Relaxed structures: In2GaAlO6

One point defect at a time was put into In2GaAlO6: O vacancy (site 1 of 6); In vacancy (7-fold site). The perfect cell has 30 atoms. Its lattice was held, and the atoms relaxed.

A neutral O vacancy (site 1 of 6) in In2GaAlO6 (Cm), 30-atom cell, relaxed in PBEsol (VASP):
29
Lattice="-1.0453 3.2004 5.8595 -6.1247 4.8006 -0.3691 -6.1247 -4.8006 -0.3691" pbc="T T T"
O -10.568 -0.022 0.348
Al -8.161 -2.068 0.413
Al -8.202 2.068 0.406
O -3.757 -2.038 0.506
O -3.711 2.046 0.545
O -6.728 -3.188 0.73
O -6.741 3.144 0.729
Al -1.33 -0.017 0.965
In -10.998 1.573 1.69
In -4.668 0.023 1.804
O -8.495 -1.556 2.068
O -8.569 1.538 2.061
In -4.893 3.196 2.079
O -2.47 -0.007 2.347
O -10.547 3.224 2.983
Ga -8.608 -0.03 3.263
O -4.415 1.574 3.387
Ga -8.634 3.194 3.397
O -6.662 3.234 3.511
O -4.411 4.796 3.501
O -6.716 0.064 3.562
O -6.678 6.332 3.575
Ga -2.507 1.619 3.729
In -12.247 3.228 4.282
O -8.642 4.73 4.679
In -6.164 1.637 4.813
O -8.57 1.783 4.764
In -6.153 4.761 4.894
O -2.534 3.17 5.036
